Relaxed structures: NaLuS2

Films of NaLuS2 with (11-20) faces were cut to different thicknesses. Each has the bulk's composition, and bare surfaces. The in-plane lattice was held at the bulk's, and all atoms relaxed.

The (11-20) surface of NaLuS2 (R-3m), 3.9 Å film, relaxed in r2SCAN (VASP):
8
Lattice="6.9655 -0.0171 0 -2.1542 6.3798 0 0 0 14.9258" pbc="T T F"
S 1.428 1.391 6.369
S 3.384 4.972 6.369
Na -1.077 3.19 6.647
Lu 3.483 -0.009 7.088
Lu 2.406 3.181 7.838
Na 0 0 8.279
S 4.461 1.782 8.556
S 0.351 4.581 8.556

The (11-20) surface of NaLuS2 (R-3m), 3.9 Å film, relaxed in PBEsol (VASP):
8
Lattice="6.9511 -0.0004 0 -2.1346 6.3218 0 0 0 14.9258" pbc="T T F"
S 1.433 1.381 6.369
S 3.383 4.941 6.369
Na -1.067 3.161 6.635
Lu 3.476 0 7.096
Lu 2.408 3.161 7.83
Na 0 0 8.291
S 4.45 1.78 8.557
S 0.366 4.541 8.557

The (11-20) surface of NaLuS2 (R-3m), 5.8 Å film, relaxed in r2SCAN (VASP):
12
Lattice="6.9655 -0.0171 0 -2.1542 6.3798 0 0 0 16.8515" pbc="T T F"
S 1.491 1.552 6.447
S 3.32 4.81 6.447
Na -1.077 3.19 6.458
Lu 3.483 -0.009 6.711
Na 0 0 8.426
S 4.604 1.587 8.426
Lu 2.406 3.181 8.426
S 0.207 4.776 8.426
Lu 3.483 -0.009 10.14
S 1.491 1.552 10.405
Na -1.077 3.19 10.394
S 3.32 4.81 10.405

The (11-20) surface of NaLuS2 (R-3m), 5.8 Å film, relaxed in PBEsol (VASP):
12
Lattice="6.9511 -0.0004 0 -2.1346 6.3218 0 0 0 16.8515" pbc="T T F"
S 1.499 1.553 6.458
Na -1.067 3.161 6.46
S 3.318 4.769 6.458
Lu 3.476 0 6.727
Na 0 0 8.426
S 4.591 1.582 8.426
Lu 2.408 3.161 8.426
S 0.226 4.74 8.426
Lu 3.476 0 10.125
S 1.499 1.553 10.394
Na -1.067 3.161 10.392
S 3.318 4.769 10.394

The (11-20) surface of NaLuS2 (R-3m), 7.7 Å film, relaxed in r2SCAN (VASP):
16
Lattice="6.9655 -0.0171 0 -2.1542 6.3798 0 0 0 18.7773" pbc="T T F"
S 1.48 1.528 6.387
S 3.331 4.835 6.387
Na -1.077 3.19 6.563
Lu 3.483 -0.009 6.844
Na 0 0 8.22
Lu 2.406 3.181 8.17
S 4.562 1.584 8.487
S 0.249 4.778 8.487
S 1.327 1.589 10.29
S 3.485 4.774 10.29
Lu 3.483 -0.009 10.607
Na -1.077 3.19 10.558
Lu 2.406 3.181 11.933
Na 0 0 12.215
S 4.408 1.645 12.39
S 0.403 4.718 12.39

The (11-20) surface of NaLuS2 (R-3m), 7.7 Å film, relaxed in PBEsol (VASP):
16
Lattice="6.9511 -0.0004 0 -2.1346 6.3218 0 0 0 18.7773" pbc="T T F"
S 1.49 1.524 6.405
S 3.326 4.797 6.405
Na -1.067 3.161 6.581
Lu 3.476 0 6.872
Na 0 0 8.223
Lu 2.408 3.161 8.183
S 4.548 1.577 8.508
S 0.268 4.745 8.508
S 1.335 1.584 10.269
S 3.481 4.738 10.269
Lu 3.476 0 10.594
Na -1.067 3.161 10.554
Lu 2.408 3.161 11.905
Na 0 0 12.196
S 4.393 1.636 12.373
S 0.423 4.685 12.373
